Computed properties of SbMnO3 (P63/mmc)

SbMnO3 was derived from ScMnO3 (P63/mmc; itself made from YMnO3 by substitution) by replacing Sc by Sb.

The geometry is from PBEsol (VASP, 520 eV cutoff) under symmetry constraints. Values from the machine-learned potential SevenNet-l3i5 follow a separate relaxation.

Computing times, on virtual CPUs of a shared server
Method | k-points | One run
PBEsol (VASP) | 12×12×3 | 3.4 min on 2 CPUs
r2SCAN (VASP) | 12×12×3 | 19 min on 2 CPUs
SevenNet-l3i5 | n/a | under 1 s on 1 CPU
One run is the wall time to compute the 10-atom cell from scratch, at fixed geometry with those k-points, plus any analysis of its bands, orbitals and charges, which differs between methods.

A machine-learned potential finds that this structure, once disturbed, distorts and gains at least 121 meV per atom. The density of states is a broadened average over interpolated bands, and can be 20% or more from the value at the Fermi level itself. PBEsol often misses the gap of magnetic compounds like this one. The formation energy's elemental references include antiferromagnetic fcc Mn. The spins were started parallel, and another order may lie lower.

Property | Method and value
Formation energy (eV/atom) | PBEsol gives −1.364
Spin moment per atom (μB) | PBEsol gives 0.80
Volume per atom (Å³) | PBEsol gives 12.73, SevenNet-l3i5 gives 13.50
Bulk modulus (GPa) | SevenNet-l3i5 gives 136
Density of states at E_F (states/eV per atom) | PBEsol gives 0.15

It has no band gap in PBEsol, and the states at the Fermi level are mainly Mn d and O p.

At 0 K, SevenNet-l3i5 finds it unstable, with imaginary vibration at the zone centre (down to 122i cm⁻¹).

The crystal is hexagonal, P63/mmc (No. 194), with a = 3.561 Å, c = 11.598 Å. Its sites are O 4f (1/3, 2/3, 0.0889), 2b (0, 0, 1/4); Sb 2a (0, 0, 0); Mn 2c (1/3, 2/3, 1/4).